Relaxed structures: ZrTa2C3

One point defect at a time was put into ZrTa2C3: Ta vacancy (site 1 of 3); Ta vacancy (site 3 of 3). The perfect cell has 24 atoms. Its lattice was held, and the atoms relaxed.

A neutral Ta vacancy (site 1 of 3) in ZrTa2C3 (P2/m), 24-atom cell, relaxed in r2SCAN (VASP):
23
Lattice="-5.559 3.2114 -0.0058 5.559 3.2114 0.0058 -0.0082 3.2114 -7.8636" pbc="T T T"
C 0.035 4.873 -7.791
C 2.643 6.423 -7.766
C 0.035 7.972 -7.791
Zr -1.838 4.799 -6.586
Ta -4.658 6.423 -6.615
Zr -1.838 8.046 -6.586
Ta 0.943 6.423 -6.535
C -0.879 3.211 -5.205
C -3.74 4.835 -5.217
C 1.819 4.8 -5.211
C -0.922 6.423 -5.166
Ta 2.768 6.423 -3.974
Ta 2.806 3.211 -3.88
Ta -0.029 4.845 -3.877
Ta 5.53 4.789 -3.871
C 0.968 6.423 -2.76
C 0.888 3.211 -2.665
C -1.85 4.762 -2.715
C 3.709 4.872 -2.709
Zr 1.846 1.611 -1.328
Ta -0.922 3.211 -1.321
Zr 1.846 4.812 -1.328
C -2.776 3.211 -0.015

A neutral Ta vacancy (site 1 of 3) in ZrTa2C3 (P2/m), 24-atom cell, relaxed in PBEsol (GPAW):
23
Lattice="-5.521 3.1894 -0.0048 5.521 3.1894 0.0048 -0.0068 3.1894 -7.8091" pbc="T T T"
C 0.028 4.832 -7.751
C 0.028 7.926 -7.751
C 2.64 6.379 -7.724
Ta -4.623 6.379 -6.563
Zr -1.829 4.768 -6.535
Ta 0.93 6.379 -6.48
Zr -1.829 7.99 -6.535
C -0.879 3.189 -5.168
C -3.712 4.799 -5.183
C 1.809 4.77 -5.178
C -0.911 6.379 -5.144
Ta 2.784 3.189 -3.859
Ta -0.023 4.807 -3.856
Ta 5.498 4.761 -3.851
Ta 2.756 6.379 -3.947
C -1.834 4.74 -2.682
C 3.687 4.828 -2.677
C 0.953 6.379 -2.724
C 0.888 3.189 -2.645
Zr 1.834 1.6 -1.319
Ta -0.914 3.189 -1.306
Zr 1.834 4.779 -1.319
C -2.758 3.189 -0.012

A neutral Ta vacancy (site 3 of 3) in ZrTa2C3 (P2/m), 24-atom cell, relaxed in r2SCAN (VASP):
{"group": "C2/m", "cell": {"a": 11.118, "b": 6.423, "c": 9.621, "beta": 125.18}, "sites": [["C", "4g", 0, 0.2474, 0], ["C", "4i", 0.083, 0.5, 0.3333], ["C", "4i", 0.0833, 0, 0.3382], ["C", "4i", 0.247, 0.5, 0.9957], ["C", "8j", 0.1634, 0.2412, 0.6644], ["Ta", "2c", 0, 0, 0.5], ["Ta", "4f", 0.25, 0.25, 0.5], ["Ta", "8j", 0.0775, 0.2555, 0.8203], ["Zr", "4i", 0.1665, 0.5, 0.1622], ["Zr", "4i", 0.1738, 0, 0.1755]]}

A neutral Ta vacancy (site 3 of 3) in ZrTa2C3 (P2/m), 24-atom cell, relaxed in PBEsol (GPAW):
{"group": "C2/m", "cell": {"a": 11.042, "b": 6.379, "c": 9.556, "beta": 125.19}, "sites": [["C", "4g", 0, 0.2477, 0], ["C", "4i", 0.0832, 0.5, 0.3342], ["C", "4i", 0.0832, 0, 0.3375], ["C", "4i", 0.2484, 0.5, 0.9975], ["C", "8j", 0.163, 0.2428, 0.6635], ["Ta", "2c", 0, 0, 0.5], ["Ta", "4f", 0.25, 0.25, 0.5], ["Ta", "8j", 0.0788, 0.2539, 0.823], ["Zr", "4i", 0.1665, 0.5, 0.1634], ["Zr", "4i", 0.1735, 0, 0.1754]]}
